Relaxed structures: GeSiS2Se2

In GeSiS2Se2, every Ge atom was replaced by Sn or Pb. Each began in the structure of GeSiS2Se2, and the atoms and the lattice relaxed within its symmetry.

GeSiS2Se2 (C2), relaxed in LAK (VASP):
{"group": "C2", "cell": {"a": 8.147, "b": 9.305, "c": 5.678, "beta": 133.78}, "sites": [["Ge", "2b", 0, 0.2482, 0.5], ["S", "4c", 0.2111, 0.1205, 0.4501], ["Se", "4c", 0.2406, 0.878, 0.0002], ["Si", "2a", 0, 0.0049, 0]]}

GeSiS2Se2 (C2), relaxed in SCAN+rVV10 (VASP):
{"group": "C2", "cell": {"a": 8.0, "b": 9.145, "c": 5.578, "beta": 133.93}, "sites": [["Ge", "2b", 0, 0.2485, 0.5], ["S", "4c", 0.22, 0.1205, 0.4602], ["Se", "4c", 0.2407, 0.8779, 0.9922], ["Si", "2a", 0, 0.0047, 0]]}

SnSiS2Se2 (C2), relaxed in LDA (GPAW):
{"group": "C2", "cell": {"a": 7.8, "b": 9.597, "c": 5.491, "beta": 133.73}, "sites": [["S", "4c", 0.244, 0.117, 0.4595], ["Se", "4c", 0.221, 0.8808, 0.9484], ["Si", "2a", 0, 0.0048, 0], ["Sn", "2b", 0, 0.2496, 0.5]]}

SnSiS2Se2 (C2), relaxed in SCAN+rVV10 (VASP):
{"group": "C2", "cell": {"a": 8.041, "b": 9.631, "c": 5.65, "beta": 133.8}, "sites": [["S", "4c", 0.232, 0.1161, 0.4489], ["Se", "4c", 0.2209, 0.8814, 0.9609], ["Si", "2a", 0, 0.0052, 0], ["Sn", "2b", 0, 0.2497, 0.5]]}

PbSiS2Se2 (C2), relaxed in PBEsol (VASP):
{"group": "C2", "cell": {"a": 8.057, "b": 9.84, "c": 5.613, "beta": 133.43}, "sites": [["Pb", "2b", 0, 0.253, 0.5], ["S", "4c", 0.2415, 0.1129, 0.4459], ["Se", "4c", 0.2049, 0.8832, 0.9303], ["Si", "2a", 0, 0.0048, 0]]}

PbSiS2Se2 (C2), relaxed in LDA (GPAW) (doubtful: it relaxed to a cell whose proportions differ from the given one's by over 8%):
{"group": "C2", "cell": {"a": 7.668, "b": 10.004, "c": 5.391, "beta": 133.27}, "sites": [["Pb", "2b", 0, 0.2528, 0.5], ["S", "4c", 0.244, 0.6137, 0.5438], ["Se", "4c", 0.2047, 0.8824, 0.9155], ["Si", "2a", 0, 0.0051, 0]]}

PbSiS2Se2 (C2), relaxed in LAK (VASP):
{"group": "C2", "cell": {"a": 8.316, "b": 9.946, "c": 5.834, "beta": 133.1}, "sites": [["Pb", "2b", 0, 0.2555, 0.5], ["S", "4c", 0.2249, 0.1115, 0.4285], ["Se", "4c", 0.2057, 0.8828, 0.9477], ["Si", "2a", 0, 0.0059, 0]]}

PbSiS2Se2 (C2), relaxed in SCAN+rVV10 (VASP):
{"group": "C2", "cell": {"a": 8.025, "b": 9.857, "c": 5.647, "beta": 133.26}, "sites": [["Pb", "2b", 0, 0.2547, 0.5], ["S", "4c", 0.2377, 0.1118, 0.4427], ["Se", "4c", 0.208, 0.883, 0.9382], ["Si", "2a", 0, 0.0057, 0]]}

PbSiS2Se2 (C2), held on the lattice of GeSiS2Se2, relaxed in r2SCAN (VASP):
{"group": "C2", "cell": {"a": 8.146, "b": 9.109, "c": 5.667, "beta": 133.85}, "sites": [["Pb", "2b", 0, 0.2541, 0.5], ["S", "4c", 0.2449, 0.1144, 0.4489], ["Se", "4c", 0.2026, 0.8813, 0.9274], ["Si", "2a", 0, 0.0046, 0]]}

PbSiS2Se2 (C2), held on the lattice of GeSiS2Se2, relaxed in PBEsol (VASP):
{"group": "C2", "cell": {"a": 8.019, "b": 9.073, "c": 5.578, "beta": 133.83}, "sites": [["Pb", "2b", 0, 0.2554, 0.5], ["S", "4c", 0.2457, 0.6147, 0.5442], ["Se", "4c", 0.1979, 0.8804, 0.9101], ["Si", "2a", 0, 0.0043, 0]]}

PbSiS2Se2 (C2), held on the lattice of GeSiS2Se2, relaxed in LDA (GPAW):
{"group": "C2", "cell": {"a": 7.777, "b": 9.142, "c": 5.431, "beta": 133.97}, "sites": [["Pb", "2b", 0, 0.2544, 0.5], ["S", "4c", 0.2357, 0.6149, 0.5349], ["Se", "4c", 0.1986, 0.8808, 0.9018], ["Si", "2a", 0, 0.0043, 0]]}

PbSiS2Se2 (C2), held on the lattice of GeSiS2Se2, relaxed in SCAN+rVV10 (VASP):
{"group": "C2", "cell": {"a": 8.002, "b": 9.139, "c": 5.58, "beta": 133.9}, "sites": [["Pb", "2b", 0, 0.2556, 0.5], ["S", "4c", 0.2491, 0.6136, 0.5447], ["Se", "4c", 0.2015, 0.8812, 0.9195], ["Si", "2a", 0, 0.0049, 0]]}
